Pb4SnSeTe4 (R-3m)

The starting structure is that of Pb4SnTe5 (R-3m), with 1/5 of the Te replaced by Se in one ordered arrangement.

How was it computed?
Structure relaxed by r2SCAN in our DFT code. Also run on that structure: the hybrid HSE06 (VASP). Relaxed separately: PBEsol (our DFT code) and the machine-learned potential PET-OMat-S.

Computing times, on virtual CPUs of a shared AMD EPYC server
Method | k-points | One run
r2SCAN (our DFT code) | 7×7×7 | 2.5 min on 2 CPUs
r2SCAN (VASP) | 7×7×7 | not given
PBEsol (our DFT code) | 7×7×7 | 89 s on 1 CPU
r2SCAN+rVV10 (our DFT code) | 7×7×7 | 75 s on 2 CPUs
HSE06 (VASP) | 4×4×4 | not given
PET-OMat-S | n/a | under 1 s on 1 CPU
One run is the wall time to compute the 10-atom cell from scratch, at fixed geometry with those k-points, plus any analysis of its bands, orbitals and charges, which differs between methods.

Spin-orbit coupling is left out of the properties listed below, though the crystal holds Pb and Te.

Where are the atoms?
{"space_group": "R-3m (No. 166, hexagonal axes)", "abc_angstrom": [4.547, 4.547, 55.682], "angles": [90, 90, 120], "sites": [["Se", "3b", 0, 0, 0.5], ["Sn", "3a", 0, 0, 0], ["Te", "6c", 0, 0, 0.3008], ["Te", "6c", 0, 0, 0.1017], ["Pb", "6c", 0, 0, 0.4006], ["Pb", "6c", 0, 0, 0.197]]}

Sn has 6 Te at 3.19 Å.

What does the calculation predict?
Band gap (eV): r2SCAN gives 0.71, HSE06 gives 0.84, PBEsol gives 0.33
Formation energy (eV/atom): r2SCAN gives −0.490, PBEsol gives −0.387, PET-OMat-S gives −0.417
Volume per atom (Å³): r2SCAN gives 33.23, PBEsol gives 31.89, PET-OMat-S gives 33.81
Bulk modulus (GPa): PBEsol gives 47, PET-OMat-S gives 39
Harmonic-mean hole mass (m_e): r2SCAN gives 0.14, PBEsol gives 0.10
Shear modulus (GPa): PBEsol gives 28, PET-OMat-S gives 19

In r2SCAN the gap is nearly direct.

What is known of its stability?
The polar vibrations of monochalcogenides of Ge, Sn or Pb are sensitive to the pseudopotential, the basis and, with a narrow gap or none, the k-mesh. Under one functional, two programs can differ on them by tens of cm⁻¹, and even on whether the cell is stable, so a difference between methods needn't come from the functional. At 0 K, PBEsol finds no imaginary vibration at the zone centre, though PET-OMat-S finds a vibration that is very soft or unstable.